Relaxed structures: FeCoNiGa

In FeCoNiGa, one Co atom in 8 was replaced by Ru or Au. All runs used one cell of 32 atoms, in which the atoms and the lattice relaxed.

Ru substituting for Co in FeCoNiGa (I-4m2), 1 in 8, spin-polarized, relaxed in PBEsol:
{"group": "I-4m2", "cell": {"a": 7.45, "c": 13.117}, "sites": [["Co", "2b", 0, 0, 0.5], ["Co", "4f", 0, 0.5, 0.5001], ["Co", "8h", 0.2494, 0.2506, 0.75], ["Fe", "8i", 0, 0.2487, 0.3747], ["Fe", "8i", 0, 0.255, 0.8731], ["Ga", "8i", 0, 0.2484, 0.6251], ["Ga", "8i", 0, 0.2546, 0.1272], ["Ni", "2c", 0, 0.5, 0.25], ["Ni", "2d", 0, 0.5, 0.75], ["Ni", "4e", 0, 0, 0.2482], ["Ni", "8g", 0.2476, 0.2476, 0.5], ["Ru", "2a", 0, 0, 0]]}

Au substituting for Co in FeCoNiGa (I-4m2), 1 in 8, spin-polarized, relaxed in PBEsol:
{"group": "I-4m2", "cell": {"a": 7.414, "c": 13.389}, "sites": [["Au", "2a", 0, 0, 0], ["Co", "2b", 0, 0, 0.5], ["Co", "4f", 0, 0.5, 0.0006], ["Co", "8h", 0.2488, 0.2512, 0.75], ["Fe", "8i", 0, 0.2481, 0.3746], ["Fe", "8i", 0, 0.2609, 0.8701], ["Ga", "8i", 0, 0.2471, 0.6248], ["Ga", "8i", 0, 0.2583, 0.1296], ["Ni", "2c", 0, 0.5, 0.25], ["Ni", "2d", 0, 0.5, 0.75], ["Ni", "4e", 0, 0, 0.2484], ["Ni", "8g", 0.2468, 0.2468, 0.5]]}
